Relaxed structures: FeCoPtNi

The amount of Au in strained FeCoPtNi was varied, by putting it in place of one Pt atom in cells of 32 and 16 atoms. In each cell the atoms and the lattice normal to the strained plane relaxed.

FeCoPtNi (Pmmm), under -1% of biaxial strain in the (001) plane ({001} on the underlying tetragonal axes), spin-polarized, relaxed in PBE (VASP):
{"group": "Pmmm", "cell": {"a": 3.606, "b": 3.627, "c": 3.773}, "sites": [["Co", "1f", 0.5, 0.5, 0], ["Fe", "1a", 0, 0, 0], ["Ni", "1d", 0.5, 0, 0.5], ["Pt", "1g", 0, 0.5, 0.5]]}

Au substituting for Pt in FeCoPtNi (Pmmm), under -1% of biaxial strain in the (001) plane ({001} on the underlying tetragonal axes), 12.5% Au, spin-polarized, relaxed in PBE (VASP):
{"group": "Fmmm", "cell": {"a": 7.58, "b": 14.423, "c": 14.51}, "sites": [["Au", "4b", 0, 0, 0.5], ["Co", "16k", 0.25, 0.125, 0.25], ["Co", "16o", 0.2478, 0.1259, 0], ["Fe", "16j", 0.25, 0.25, 0.125], ["Fe", "16n", 0.2465, 0, 0.1264], ["Ni", "16m", 0, 0.125, 0.1251], ["Ni", "16m", 0, 0.1254, 0.3745], ["Pt", "4a", 0, 0, 0], ["Pt", "8c", 0, 0.25, 0.25], ["Pt", "8h", 0, 0.2494, 0.5], ["Pt", "8i", 0, 0, 0.2508]]}

Au substituting for Pt in FeCoPtNi (Pmmm), under -1% of biaxial strain in the (001) plane ({001} on the underlying tetragonal axes), 25% Au, spin-polarized, relaxed in PBE (VASP):
{"group": "Immm", "cell": {"a": 7.212, "b": 7.255, "c": 7.612}, "sites": [["Au", "2a", 0, 0, 0], ["Co", "8m", 0.2481, 0.5, 0.2485], ["Fe", "8l", 0, 0.2528, 0.2526], ["Ni", "8n", 0.2489, 0.2488, 0.5], ["Pt", "2b", 0, 0.5, 0.5], ["Pt", "2c", 0, 0, 0.5], ["Pt", "2d", 0, 0.5, 0]]}
